Relaxed structures: HfZrVS6

Sheets with different numbers of (0001) layers were taken from layered HfZrVS6, stacked as in the bulk. Each sheet stands free in vacuum, and its atoms and in-plane lattice relaxed.

HfZrVS6 (R3), spin-polarized, relaxed in r2SCAN+D3(BJ):
{"group": "R3", "cell": {"a": 6.133, "c": 17.295}, "sites": [["Hf", "3a", 0, 0, 0.6664], ["S", "9b", 0.0022, 0.6834, 0.2509], ["S", "9b", 0.0038, 0.3194, 0.4158], ["V", "3a", 0, 0, 0.3332], ["Zr", "3a", 0, 0, 0.0005]]}

A sheet of HfZrVS6 (R3), 1 layer, spin-polarized, relaxed in r2SCAN+D3(BJ):
9
Lattice="6.1433 0 0 -3.0716 5.3202 0 0 0 15.8943" pbc="T T F"
S 0.99 1.864 6.519
S -1.952 3.531 6.519
S 0.962 5.245 6.519
Zr 0 0 7.947
Hf 3.072 1.773 7.947
V 0 3.547 7.947
S -0.99 1.864 9.375
S 1.952 3.531 9.375
S -0.962 5.245 9.375

A sheet of HfZrVS6 (R3), 1 layer, spin-polarized, relaxed in rVV10:
9
Lattice="6.1911 0 0 -3.0955 5.3616 0 0 0 15.8943" pbc="T T F"
S 0.994 1.881 6.501
S -1.963 3.56 6.501
S 0.969 5.282 6.501
Zr 0 0 7.947
Hf 3.096 1.787 7.947
V 0 3.574 7.947
S -0.994 1.881 9.394
S 1.963 3.56 9.394
S -0.969 5.282 9.394

A sheet of HfZrVS6 (R3), 2 layers, spin-polarized, relaxed in r2SCAN+D3(BJ):
18
Lattice="6.1388 0 0 -3.0694 5.3164 0 0 0 21.6544" pbc="T T F"
S 0.986 1.877 6.517
S -1.937 3.524 6.517
S 0.951 5.232 6.517
Zr 0 0 7.9
Hf 3.069 1.772 7.92
V 0 3.544 8.019
S -0.99 1.85 9.371
S 1.962 3.534 9.371
S -0.972 5.249 9.371
S 4.065 0.082 12.283
S 1.108 1.755 12.283
S 4.036 3.479 12.283
V 3.069 1.772 13.638
Hf 0 0 13.743
Zr 0 3.544 13.744
S 2.087 0.102 15.137
S 5.007 1.756 15.137
S 2.115 3.458 15.137

A sheet of HfZrVS6 (R3), 2 layers, spin-polarized, relaxed in rVV10:
18
Lattice="6.19 0 0 -3.095 5.3607 0 0 0 21.6544" pbc="T T F"
S 0.989 1.902 6.513
S -1.943 3.553 6.513
S 0.954 5.266 6.513
Zr 0 0 7.881
Hf 3.095 1.787 7.912
V 0 3.574 8.084
S -0.995 1.863 9.406
S 1.98 3.567 9.406
S -0.984 5.291 9.406
S 4.098 0.081 12.248
S 1.116 1.771 12.248
S 4.071 3.508 12.248
V 3.095 1.787 13.571
Hf 0 0 13.754
Zr 0 3.574 13.759
S 2.11 0.111 15.142
S 5.038 1.772 15.142
S 2.136 3.477 15.142
